Trigonal RuNi2AgAl4 from first principles

This crystal was built from RuCo2AgAl4 (R-3m; itself made from RuNiAl2 by substitution) by replacing Co by Ni.

How was it computed?
The geometry is from PBEsol (VASP, 500 eV cutoff) under symmetry constraints. Values from the machine-learned potential PET-OMat-S follow a separate relaxation.

Computing times, on virtual CPUs of a shared server
Method | k-points | One run
PBEsol (VASP) | 11×11×11 | 2.5 min on 2 CPUs
LAK (VASP) | 11×11×11 | 6.2 min on 6 CPUs
PET-OMat-S | n/a | under 1 s on 1 CPU
One run is the wall time to compute the 8-atom cell from scratch, at fixed geometry with those k-points, plus any analysis of its bands, orbitals and charges, which differs between methods.

The density of states is a broadened average over interpolated bands, and can be 20% or more from the value at the Fermi level itself. The properties listed below are for a state with no moment on Ni.

Where are the atoms?
{"space_group": "R-3m (No. 166, hexagonal axes)", "abc_angstrom": [4.181, 4.181, 20.8], "angles": [90, 90, 120], "sites": [["Al", "6c", 0, 0, 0.3712], ["Al", "6c", 0, 0, 0.1207], ["Ni", "6c", 0, 0, 0.252], ["Ru", "3a", 0, 0, 0], ["Ag", "3b", 0, 0, 0.5]]}

What does the calculation predict?
Method | Formation energy (eV/atom) | Volume per atom (Å³) | Bulk modulus (GPa) | Density of states at E_F (states/eV per atom)
PBEsol | −0.505 | 13.12 | n/a | 0.29
PET-OMat-S | −0.477 | 13.49 | 148 | n/a

It has no band gap in PBEsol, and the states at the Fermi level are mainly Ni d and Ru d.

What is known of its stability?
At 0 K, PET-OMat-S finds no imaginary vibration in a supercell of 32 atoms.